SnHfSe3 (P21/m)

The starting structure is a calculated one from the Alexandria database (agm005829810).

Our DFT code relaxed the cell in r2SCAN+rVV10, with our DFT code's soft PAW datasets, plane waves to 500 eV, Gaussian smearing of 0.02 eV. That geometry also served for the hybrid HSE06 (our DFT code) and TASK (VASP). A copy was also relaxed with rVV10 (our DFT code).

Computing times, on virtual CPUs of a shared AMD EPYC server
Method | k-points | One run
r2SCAN+rVV10 (our DFT code) | 6×3×3 | 93 s on 1 CPU
r2SCAN+rVV10 (VASP) | 6×3×3 | not given
rVV10 (our DFT code) | 6×3×3 | 56 s on 1 CPU
r2SCAN (VASP) | 6×3×3 | not given
TASK (VASP) | 6×3×3 | not given
HSE06 (our DFT code) | 4×2×2 | 85 s on 2 CPUs
N12-SX (VASP) | 4×2×2 | not given
One run is the wall time to compute the 10-atom cell from scratch, at fixed geometry with those k-points, plus any analysis of its bands, orbitals and charges, which differs between methods.

TASK is a meta-GGA for band gaps, whose exchange depends strongly on the kinetic energy density, with LDA correlation.

Property | Method and value
Band gap (eV) | r2SCAN+rVV10 gives 0.14, HSE06 gives 0.34, rVV10 gives 0.03, TASK gives 0.49
Formation energy (eV/atom) | r2SCAN+rVV10 gives −1.037, rVV10 gives −0.888
Volume per atom (Å³) | r2SCAN+rVV10 gives 26.83, rVV10 gives 27.81
Bulk modulus (GPa) | rVV10 gives 32
Harmonic-mean electron mass (m_e) | TASK gives 0.778
Harmonic-mean hole mass (m_e) | TASK gives 0.36
Shear modulus (GPa) | rVV10 gives 15
Highest TO phonon at Γ (cm⁻¹) | rVV10 gives 190

At 0 K, rVV10 finds no imaginary vibration at the zone centre.

The crystal is monoclinic (P21/m). Its primitive cell in extended XYZ format, in Å:
10
Lattice="0 3.8306 0 -7.3947 0 0.0201 -0.3373 0 9.4744" pbc="T T T"
Se -6.989 2.873 6.388
Se -0.743 0.958 3.107
Se -4.765 2.873 3.278
Se -2.967 0.958 6.217
Se -1.879 2.873 9.335
Se -5.853 0.958 0.159
Sn -4.34 2.873 7.597
Sn -3.392 0.958 1.897
Hf -6.947 2.873 1.769
Hf -0.785 0.958 7.725

Hf has 6 Se at 2.63 to 2.74 Å; Sn has 6 Se at 2.73 to 3.35 Å.